Hexagonal ScNiAl from first principles

This crystal was modelled from ScNiSn (P63mc) by replacing Sn by Al.

How was it computed?
The geometry is from r2SCAN (our DFT code, 500 eV cutoff) under symmetry constraints. Values from PBEsol (our DFT code) follow a separate relaxation.

Computing times, on virtual CPUs of a shared AMD EPYC server
Method | k-points | One run
r2SCAN (our DFT code) | 9×9×5 | 22 s on 1 CPU
PBEsol (our DFT code) | 9×9×5 | 14 s on 1 CPU
TPSS (VASP) | 9×9×5 | not given
HSE06 (our DFT code) | 7×7×4 | 36 s on 2 CPUs
PBEsol+DMFT (w2dynamics) | 14×14×8 | not given
One run is the wall time to compute the 6-atom cell from scratch, at fixed geometry with those k-points, plus any analysis of its bands, orbitals and charges, which differs between methods. DMFT's k-points and times are for primitive cells, which can have fewer atoms, and one run covers its bands and all the iterations of its loop.

A machine-learned potential finds that this structure, once disturbed, distorts and gains at least 85 meV per atom. The properties listed below are for a state with no moment on Ni. The plasma energy is the unscreened one, from the bands' slopes on the Fermi surface, which was sampled on a fine grid of its own, and not on the k-mesh. It is not the plasmon's energy, which is shifted by transitions between bands. Among metals that have been measured, Drude fits to optical data mostly come within 10% of such values for simple and noble metals. They are up to about 40% lower for transition metals and their compounds, and lower still for strongly correlated ones. The mean over directions is a root mean square. The product ρλ of resistivity and mean free path follows from the Fermi surface alone, which was sampled on a fine grid of its own, and not on the k-mesh. It assumes one mean free path λ for all electrons, and gives neither ρ nor λ by itself. The smaller it is, the less resistivity a thin film's or wire's surfaces add. As a guide to real films it is rough: among metals that have been measured, fits to resistivity against thickness match it for some, and are larger for most, at times tenfold. The mean over directions is a harmonic one, and can be far from the value in any one direction: here the values in the basal plane and along c differ by a factor of up to 1.9.

What does the calculation predict?
Property | Method and value
Formation energy (eV/atom) | r2SCAN gives −0.570, PBEsol gives −0.561
Volume per atom (Å³) | r2SCAN gives 15.86, PBEsol gives 15.54
Drude plasma energy (mean over directions), in eV | r2SCAN gives 4.67, PBEsol gives 4.50
Resistivity times mean free path, ρλ (mean over directions), in 10⁻¹⁶ Ω m² | r2SCAN gives 11.9, PBEsol gives 11.8

It has no band gap in r2SCAN. It has none in HSE06 either. Dynamical mean-field theory (PBEsol+DMFT in w2dynamics; U = 8.5 eV and J = 0.93 eV on Ni d) describes the paramagnet at 600 K. Such results depend on U and J. The paramagnet is a Fermi liquid. It has a mass enhancement of 1.1 and no large unscreened d moment.

What is known of its stability?
At 0 K, PBEsol finds no imaginary vibration at the zone centre, though the machine-learned potential PET-OMat-S finds it unstable, with imaginary vibration in a supercell of 48 atoms (down to 107i cm⁻¹).

Where are the atoms?
{"space_group": "P63/mmc (No. 194)", "abc_angstrom": [4.268, 4.268, 6.029], "angles": [90, 90, 120], "sites": [["Sc", "2a", 0, 0, 0], ["Ni", "2d", 0.6667, 0.3333, 0.25], ["Al", "2c", 0.3333, 0.6667, 0.25]]}